Computed properties of Ta3Hf4VSi8 (Pmm2)

Ta3Hf4VSi8 was modelled from Ta3Ti5Si8 (Pmm2; itself made from TiSi by substitution) by replacing 80% of the Ti by Hf in an ordered pattern, then replacing Ti by V.

We optimised the atoms and lattice with plane-wave PBE, keeping the symmetry. For comparison we relaxed it with the machine-learned potential PET-OMat-S and r2SCAN+D3(BJ).

Computing times, on virtual CPUs of a shared Intel Xeon (Granite Rapids) server
Method | k-points | One run
PBE | 8×4×3 | 2.6 min on 2 CPUs
r2SCAN+D3(BJ) | 8×4×3 | 1.7 min on 2 CPUs
PET-OMat-S | n/a | under 1 s on 1 CPU
One run is the wall time to compute the 16-atom cell from scratch, at fixed geometry with those k-points, plus any analysis of its bands, orbitals and charges, which differs between methods.

A machine-learned potential finds that this structure, once disturbed, distorts and gains at least 137 meV per atom. The density of states is a broadened average over interpolated bands, and can be 20% or more from the value at the Fermi level itself.

The crystal is orthorhombic (Pmm2). Its primitive cell in extended XYZ format, in Å:
16
Lattice="3.604 0 0 0 0 -7.6075 0 9.73 0" pbc="T T T"
Si 0 2.876 -5.701
Si 0 2.876 -1.907
Si 1.802 0.495 -1.864
Si 1.802 0.495 -5.743
Si 0 7.273 -5.583
Si 0 7.273 -2.025
Si 1.802 5.371 -1.919
Si 1.802 5.371 -5.688
Hf 0 9.613 -3.804
Hf 0 4.949 -3.804
Hf 1.802 7.707 0
Hf 0 5.086 0
V 1.802 7.311 -3.804
Ta 1.802 2.422 -3.804
Ta 1.802 2.578 0
Ta 0 0.362 0

Method | Formation energy (eV/atom) | Volume per atom (Å³) | Density of states within 0.4 eV of E_F (states/eV per atom)
PBE | −0.337 | 16.67 | 0.51
PET-OMat-S | −0.345 | 16.67 | n/a
r2SCAN+D3(BJ) | −0.372 | 16.17 | 0.45

It has no band gap in PBE.

At 0 K, PET-OMat-S finds it unstable, with imaginary vibration at the zone centre (down to 59i cm⁻¹).